Relaxed structures: Ga5Al2As3Sb4

The amount of Te in Ga5Al2As3Sb4 was varied, by putting it in place of one Sb atom (site 1 of 4) in cells of 42 and 14 atoms. In each cell the atoms and the lattice relaxed.

Ga5Al2As3Sb4 (R3m), relaxed in PBEsol+D3 (SIESTA):
{"group": "R3m", "cell": {"a": 4.201, "c": 71.941}, "sites": [["Al", "3a", 0, 0, 0.288], ["Al", "3a", 0, 0, 0.716], ["As", "3a", 0, 0, 0.1778], ["As", "3a", 0, 0, 0.3222], ["As", "3a", 0, 0, 0.7502], ["Ga", "3a", 0, 0, 0.1437], ["Ga", "3a", 0, 0, 0.4272], ["Ga", "3a", 0, 0, 0.5714], ["Ga", "3a", 0, 0, 0.8547], ["Ga", "3a", 0, 0, 0.9993], ["Sb", "3a", 0, 0, 0.036], ["Sb", "3a", 0, 0, 0.464], ["Sb", "3a", 0, 0, 0.608], ["Sb", "3a", 0, 0, 0.8915]]}

Te substituting for Sb (site 1 of 4) in Ga5Al2As3Sb4 (R3m), 8.33% Te, relaxed in PBE (VASP):
42
Lattice="-6.408 -3.6997 0.0005 6.4122 -3.7069 -0.0003 2.1345 1.2324 24.4248" pbc="T T T"
Sb -2.136 -3.702 2.667
Sb 2.135 -3.706 2.666
Sb -0.001 -0.001 2.667
Al -4.272 -2.468 3.636
Al 0 -2.468 3.636
Al 4.273 -2.472 3.633
As -4.272 -2.47 6.117
As -0.001 -2.467 6.117
As 4.273 -2.473 6.116
Ga 0.003 -4.938 6.856
Ga -2.138 -1.235 6.86
Ga 2.135 -1.237 6.86
Sb 0.004 -4.937 9.551
Sb -2.134 -1.232 9.557
Sb 2.139 -1.234 9.557
Ga -2.13 -3.702 10.504
Ga 2.139 -3.705 10.503
Ga 6.415 -3.703 10.504
As -2.132 -3.707 13.007
As 2.134 -3.707 13.005
As 6.41 -3.702 13.006
Ga -4.269 -2.466 13.725
Ga 0.003 -2.467 13.725
Ga 4.274 -2.472 13.724
Sb -4.252 -2.483 16.45
Sb -0.003 -2.443 16.449
Sb 4.249 -2.486 16.451
Ga 0.003 -4.938 17.291
Ga -2.138 -1.234 17.425
Ga 2.135 -1.237 17.425
Sb -2.138 -1.236 20.129
Sb 2.134 -1.236 20.128
Te 0 -4.939 20.16
Al -2.178 -3.68 21.2
Al 2.18 -3.681 21.197
Al -0.003 -0.049 21.2
As -2.125 -3.71 23.654
As 2.127 -3.712 23.651
As 6.41 -3.694 23.653
Ga -4.264 -2.469 24.409
Ga 0.004 -2.461 24.409
Ga 4.268 -2.475 24.406

Te substituting for Sb (site 1 of 4) in Ga5Al2As3Sb4 (R3m), 8.33% Te, relaxed in PBEsol+D3 (SIESTA):
42
Lattice="-6.308 -3.6419 -0.0008 6.3096 -3.6448 0.0004 2.105 1.2153 24.0574" pbc="T T T"
Sb -2.101 -3.643 2.623
Sb 2.102 -3.645 2.622
Sb 0 0.001 2.624
Al -4.204 -2.429 3.584
Al 0 -2.427 3.585
Al 4.205 -2.431 3.584
As -4.205 -2.432 6.039
As -0.003 -2.427 6.039
As 4.203 -2.432 6.04
Ga 0 -4.858 6.759
Ga -2.106 -1.216 6.767
Ga 2.099 -1.217 6.767
Sb 0.004 -4.856 9.408
Sb -2.1 -1.213 9.418
Sb 2.106 -1.213 9.418
Ga -2.096 -3.643 10.35
Ga 2.104 -3.644 10.351
Ga 6.312 -3.639 10.351
As -2.098 -3.647 12.817
As 2.1 -3.646 12.818
As 6.309 -3.639 12.817
Ga -4.204 -2.428 13.516
Ga 0.001 -2.428 13.516
Ga 4.206 -2.43 13.517
Sb -4.183 -2.441 16.186
Sb 0.001 -2.404 16.187
Sb 4.187 -2.441 16.191
Ga 0.005 -4.856 17.038
Ga -2.102 -1.214 17.154
Ga 2.103 -1.214 17.154
Te 0.005 -4.856 19.842
Sb -2.098 -1.215 19.809
Sb 2.105 -1.211 19.809
Al -2.138 -3.621 20.871
Al 2.149 -3.618 20.868
Al 0.002 -0.042 20.872
As -2.085 -3.649 23.298
As 2.094 -3.65 23.297
As 6.312 -3.627 23.299
Ga -4.191 -2.428 24.04
Ga 0.007 -2.416 24.041
Ga 4.202 -2.432 24.037

Te substituting for Sb (site 1 of 4) in Ga5Al2As3Sb4 (R3m), 25% Te, relaxed in PBE (VASP) (doubtful):
14
Lattice="2.1397 3.7061 0 -2.1397 3.7061 0 0 -2.4708 24.8548" pbc="T T T"
Ga 0 0 0.098
Sb 0 0 2.789
Al 0 4.942 3.761
As 0 4.942 6.239
Ga 0 2.471 6.981
Sb 0 2.471 9.678
Ga 0 0 10.627
As 0 0 13.136
Ga 0 4.942 13.836
Sb 0 4.942 16.59
Ga 0 2.471 17.506
Te 0 2.471 20.574
Al 0 0 21.765
As 0 0 24.192

Te substituting for Sb (site 1 of 4) in Ga5Al2As3Sb4 (R3m), 25% Te, relaxed in r2SCAN (VASP):
14
Lattice="2.1067 3.6488 0 -2.1067 3.6488 0 0 -2.4326 24.67" pbc="T T T"
Ga 0 0 0.124
Sb 0 0 2.776
Al 0 4.865 3.754
As 0 4.865 6.205
Ga 0 2.433 6.945
Sb 0 2.433 9.6
Ga 0 0 10.538
As 0 0 13.009
Ga 0 4.865 13.71
Sb 0 4.865 16.418
Ga 0 2.433 17.322
Te 0 2.433 20.445
Al 0 0 21.638
As 0 0 24.038

Te substituting for Sb (site 1 of 4) in Ga5Al2As3Sb4 (R3m), 25% Te, relaxed in PBEsol+D3 (SIESTA):
14
Lattice="2.112 3.6581 0 -2.112 3.6581 0 0 -2.4387 24.1027" pbc="T T T"
Sb 0 0 2.642
Al 0 4.877 3.596
As 0 4.877 6.052
Ga 0 2.439 6.767
Sb 0 2.439 9.422
Ga 0 0 10.348
As 0 0 12.822
Ga 0 4.877 13.491
Sb 0 4.877 16.189
Ga 0 2.439 17.079
Te 0 2.439 19.9
Al 0 0 20.996
As 0 0 23.394
Ga 0 -2.439 24.098
